Computed properties of NbNi3Si2 (C2/m)

NbNi3Si2 was built from ZrNi3Si2 (C2/m) by replacing Zr by Nb.

How was it computed?
r2SCAN: meta-GGA DFT (our DFT code), gave the structure
HSE06: hybrid DFT (our DFT code), relaxed for itself
PBEsol: plane-wave DFT (our DFT code), relaxed for itself

Computing times, on virtual CPUs of a shared AMD EPYC server
Method | k-points | One run
r2SCAN (our DFT code) | 8×8×4 | 2.2 min on 2 CPUs
r2SCAN (VASP) | 8×8×4 | not given
PBEsol (our DFT code) | 8×8×4 | 2.4 min on 1 CPU
r2SCAN (our DFT code, second run) | 8×8×4 | 90 s on 2 CPUs
HISS (our DFT code) | 8×8×4 | 98 s on 16 CPUs
HSE06 (our DFT code) | 8×8×4 | 75 s on 16 CPUs
One run is the wall time to compute the 18-atom cell from scratch, at fixed geometry with those k-points, plus any analysis of its bands, orbitals and charges, which differs between methods.

The properties listed below are for a state with no moment on Ni. HSE06 tends to make a metal's bands too wide and its moments too large, so a GGA is often nearer to measurement. The density of states is a broadened average over interpolated bands, and can be 20% or more from the value at the Fermi level itself.

Where are the atoms?
The crystal is monoclinic (C2/m). Its primitive cell in POSCAR format:
NbNi3Si2
1.0
0 -3.5999 0
-7.3941 1.7999 -0.0215
2.7697 0 -8.3711
Si Ni Nb
6 9 3
Direct
0.8023 0.6046 0.8658
0.1977 0.3954 0.1342
0.6385 0.277 0.4599
0.3615 0.723 0.5401
0.5378 0.0756 0.7918
0.4622 0.9244 0.2082
0.5 0 0.5
0.9602 0.9205 0.6582
0.0398 0.0795 0.3418
0.7854 0.5707 0.6056
0.2146 0.4293 0.3944
0.6825 0.365 0.9703
0.3175 0.635 0.0297
0.6216 0.2432 0.2017
0.3784 0.7568 0.7983
0 0 0
0.8496 0.6991 0.3041
0.1504 0.3009 0.6959

What does the calculation predict?
Property | Method and value
Formation energy (eV/atom) | r2SCAN gives −0.557, HSE06 gives −0.582, PBEsol gives −0.615
Volume per atom (Å³) | r2SCAN gives 12.39, HSE06 gives 12.28, PBEsol gives 12.29
Density of states within 0.4 eV of E_F (states/eV per atom) | r2SCAN gives 0.61, HSE06 gives 0.40, PBEsol gives 0.65

It has no band gap in r2SCAN, and the states at the Fermi level are mainly Ni d and Nb d. It has none in HISS or HSE06 either.

What is known of its stability?
At 0 K, the machine-learned potential PET-OMat-S finds no imaginary vibration in a supercell of 36 atoms.